Computed properties of Si4H11NO2Te (Pmn21)

Si4H11NO2Te was derived from C4H11NO2S (Pmn21) by replacing S by Te, then replacing C by Si.

Method
Structure relaxed by r2SCAN+D3(BJ) in our DFT code. Also run on that structure: the hybrid HSE06+D3(BJ) (our DFT code).

Computing times, on virtual CPUs of a shared AMD EPYC server
Method | k-points | One run
r2SCAN+D3(BJ) (our DFT code) | 3×3×3 | 85 s on 1 CPU
r2SCAN+D3(BJ) (VASP) | 3×3×3 | not given
TPSS (VASP) | 3×3×3 | not given
TASK (VASP) | 3×3×3 | not given
HSE06+D3(BJ) (our DFT code) | 3×3×3 | 2.7 min on 2 CPUs
PBE0-1/3+SOC (our DFT code) | 1×2×2 | 2.2 min on 4 CPUs
HSE06+BSE (VASP) | 3×3×3 | not given
One run is the wall time to compute the 38-atom cell from scratch, at fixed geometry with those k-points, plus any analysis of its bands, orbitals and charges, which differs between methods. Semilocal runs correct the energies, forces and stresses of HSE06+D3(BJ) (our DFT code) for a coarse k-mesh, and a single run's time leaves them out. The time of a method with +BSE in its name includes its semilocal bands and screening, but not the run whose gap it borrows.

An atom moved by 1.6 Å as the cell relaxed, so its bonds may not be those that it was built with. The cell's proportions changed by 45% as it relaxed. Spin-orbit coupling is left out of the properties listed below, though the crystal holds Te. The HSE06+D3(BJ) k-mesh is coarse, which can put its gap about 0.05 eV off.

Properties
Method | Band gap (eV) | Formation energy (eV/atom) | Volume per atom (Å³) | Harmonic-mean electron mass (m_e)
r2SCAN+D3(BJ) | 3.27 | −0.057 | 13.81 | 1.155
HSE06+D3(BJ) | 4.10 | n/a | n/a | 1.085

In r2SCAN+D3(BJ) the gap is direct. TASK in the program VASP disagrees on the harmonic-mean electron mass, giving 2.260 m_e. PBE0-1/3 typically makes a semiconductor's gap 1.1 eV too wide. The hybrid PBE0-1/3+SOC in our DFT code disagrees on the band gap, giving 5.50 eV. Excitons were added by the Bethe-Salpeter equation (HSE06+BSE, in VASP), on r2SCAN bands moved rigidly to the gap of HSE06+D3(BJ). In tests, such excitons' binding energies lay 10 to 90% above those of published calculations. The ions are held still. In a polar crystal their screening weakens the real binding, at times severalfold if it is well under 1 eV. HSE06's gap is often 1 to 3 eV too narrow in a wide-gap crystal, and about 1 eV in a thin film, which puts the excitons too low by as much, and an index up to 15% too high. In HSE06+BSE, the lowest direct exciton's binding energy is 1.63 eV and the lowest bright exciton's energy is 2.89 eV. The binding energy counts from the smallest direct gap, and that exciton is dark or weak.

Structure
data_Si4H11NO2Te
_symmetry_space_group_name_H-M 'Pmn21'
_symmetry_Int_Tables_number 31
_cell_length_a 8.178
_cell_length_b 10.369
_cell_length_c 6.188
_cell_angle_alpha 90
_cell_angle_beta 90
_cell_angle_gamma 90
loop_
_atom_site_label
_atom_site_fract_x
_atom_site_fract_y
_atom_site_fract_z
H1 0.1035 0.4546 0.3878
H2 0.3507 0.3025 0.0592
H3 0 0.9002 0.5544
H4 0.1379 0.1659 0.4341
H5 0.1784 0.1913 0.8222
H6 0.2899 0.0052 0.634
Si1 0 0.7653 0.0121
Si2 0 0.7645 0.634
Si3 0.2504 0.1449 0.6179
N1 0 0.424 0.3082
O1 0.3184 0.5403 0.3861
Te1 0 0.5137 0.0258